Relaxed structures: TiSiO4

Films of TiSiO4 with (100) faces were cut to different thicknesses. Each has the bulk's composition, and bare surfaces. Indices refer to the conventional cell of the ordered crystal (C2/m). The in-plane lattice was held at the bulk's, and all atoms relaxed.

TiSiO4 (C2/m), relaxed in r2SCAN (VASP):
{"group": "C2/m", "cell": {"a": 9.571, "b": 3.701, "c": 7.278, "beta": 111.63}, "sites": [["O", "4i", 0.0793, 0, 0.1537], ["O", "4i", 0.0941, 0, 0.6861], ["O", "4i", 0.1594, 0.5, 0.4629], ["O", "4i", 0.1722, 0.5, 0.9606], ["Si", "4i", 0.1286, 0, 0.9422], ["Ti", "4i", 0.1235, 0, 0.4336]]}

TiSiO4 (C2/m), relaxed in PBEsol (Quantum ESPRESSO):
{"group": "C2/m", "cell": {"a": 9.568, "b": 3.701, "c": 7.285, "beta": 111.87}, "sites": [["O", "4i", 0.079, 0, 0.1553], ["O", "4i", 0.0941, 0, 0.6851], ["O", "4i", 0.1595, 0.5, 0.465], ["O", "4i", 0.1718, 0.5, 0.9603], ["Si", "4i", 0.1279, 0, 0.9423], ["Ti", "4i", 0.1241, 0, 0.4365]]}

The (100) surface of TiSiO4 (C2/m), 4.4 Å film, relaxed in r2SCAN (VASP):
12
Lattice="7.2787 0 0 0 3.7008 0 0 0 16.0444" pbc="T T F"
O 2.553 0 6.48
O 6.507 0 6.481
Ti 4.533 0 6.859
Si 0.893 0 7.025
O 0.89 1.85 7.307
O 4.529 1.85 7.267
O 0.891 0 8.738
O 4.532 0 8.778
Si 0.889 1.85 9.02
Ti 4.528 1.85 9.185
O 2.553 1.85 9.563
O 6.508 1.85 9.564

The (100) surface of TiSiO4 (C2/m), 4.4 Å film, relaxed in PBEsol (Quantum ESPRESSO):
12
Lattice="7.2852 0 0 0 3.7011 0 0 0 16.0444" pbc="T T F"
O 2.566 0 6.492
O 6.502 0 6.492
Ti 4.535 0 6.873
Si 0.892 0 7.024
O 0.891 1.851 7.299
O 4.534 1.851 7.269
O 0.892 0 8.746
O 4.534 0 8.775
Si 0.891 1.851 9.02
Ti 4.534 1.851 9.171
O 2.567 1.851 9.553
O 6.502 1.851 9.553

The (100) surface of TiSiO4 (C2/m), 8.9 Å film, relaxed in r2SCAN (VASP):
24
Lattice="7.2787 0 0 0 3.7008 0 0 0 20.4932" pbc="T T F"
O 2.477 0 6.514
O 6.547 0 6.507
Ti 4.4 0 6.737
O 4.497 1.85 7.036
Si 0.824 0 7.124
O 0.902 1.85 7.473
O 4.466 0 8.623
O 0.871 0 8.867
Ti 4.533 1.85 9.046
Si 0.896 1.85 9.185
O 2.645 1.85 9.541
O 6.392 1.85 9.481
O 0.919 1.85 10.952
O 4.45 1.85 11.012
Si 2.668 1.85 11.308
Ti 6.309 1.85 11.447
O 2.692 0 11.626
O 6.376 0 11.87
O 2.661 1.85 13.02
Si 2.739 0 13.369
O 6.345 1.85 13.458
Ti 6.442 0 13.756
O 1.086 0 13.979
O 4.295 0 13.987

The (100) surface of TiSiO4 (C2/m), 8.9 Å film, relaxed in PBEsol (Quantum ESPRESSO):
24
Lattice="7.2852 0 0 0 3.7011 0 0 0 20.4932" pbc="T T F"
O 2.489 0 6.527
O 6.54 0 6.51
Ti 4.381 0 6.758
O 4.506 1.851 7.049
Si 0.808 0 7.126
O 0.904 1.851 7.468
O 4.457 0 8.632
O 0.867 0 8.872
Ti 4.546 1.851 9.043
Si 0.897 1.851 9.189
O 2.653 1.851 9.54
O 6.39 1.851 9.48
O 0.913 1.851 10.954
O 4.462 1.851 11.013
Si 2.67 1.851 11.305
Ti 6.305 1.851 11.45
O 2.699 0 11.621
O 6.395 0 11.861
O 2.663 1.851 13.025
Si 2.759 0 13.368
O 6.346 1.851 13.444
Ti 6.471 0 13.735
O 1.077 0 13.966
O 4.312 0 13.983

The (100) surface of TiSiO4 (C2/m), 13.3 Å film, relaxed in r2SCAN (VASP):
36
Lattice="7.2787 0 0 0 3.7008 0 0 0 24.942" pbc="T T F"
O 2.469 0 6.499
O 6.548 0 6.511
Ti 4.368 0 6.732
O 4.48 1.85 7.031
Si 0.815 0 7.126
O 0.925 1.85 7.475
O 4.411 0 8.618
O 0.878 0 8.872
Ti 4.492 1.85 9.041
Si 0.904 1.85 9.187
O 6.378 1.85 9.408
O 2.626 1.85 9.582
O 0.917 1.85 10.977
O 4.396 1.85 11.021
Ti 6.282 1.85 11.343
Si 2.655 1.85 11.386
O 6.244 0 11.669
O 2.677 0 11.784
O 2.668 1.85 13.158
O 6.38 1.85 13.273
Si 2.691 0 13.556
Ti 6.342 0 13.599
O 0.949 0 13.921
O 4.428 0 13.965
O 2.719 0 15.36
O 6.246 0 15.534
Si 4.441 0 15.755
Ti 0.853 0 15.901
O 4.467 1.85 16.07
O 0.934 1.85 16.324
O 4.42 0 17.467
Si 4.53 1.85 17.816
O 0.865 0 17.911
Ti 0.977 1.85 18.21
O 2.876 1.85 18.443
O 6.075 1.85 18.431

The (100) surface of TiSiO4 (C2/m), 13.3 Å film, relaxed in PBEsol (Quantum ESPRESSO):
36
Lattice="7.2852 0 0 0 3.7011 0 0 0 24.942" pbc="T T F"
O 2.478 0 6.522
O 6.536 0 6.526
Ti 4.359 0 6.762
Si 0.801 0 7.136
O 4.485 1.851 7.053
O 0.92 1.851 7.478
O 4.404 0 8.635
O 0.868 0 8.885
Ti 4.501 1.851 9.045
Si 0.899 1.851 9.199
O 6.372 1.851 9.415
O 2.629 1.851 9.587
O 0.904 1.851 10.984
O 4.402 1.851 11.025
Si 2.652 1.851 11.385
Ti 6.272 1.851 11.351
O 6.232 0 11.671
O 2.678 0 11.782
O 2.671 1.851 13.16
O 6.403 1.851 13.271
Si 2.698 0 13.557
Ti 6.363 0 13.591
O 0.948 0 13.917
O 4.446 0 13.958
O 2.72 0 15.355
O 6.264 0 15.527
Si 4.451 0 15.743
Ti 0.849 0 15.897
O 4.482 1.851 16.057
O 0.946 1.851 16.307
O 4.43 0 17.464
Si 4.549 1.851 17.806
O 0.865 0 17.889
Ti 0.991 1.851 18.18
O 2.872 1.851 18.42
O 6.1 1.851 18.416
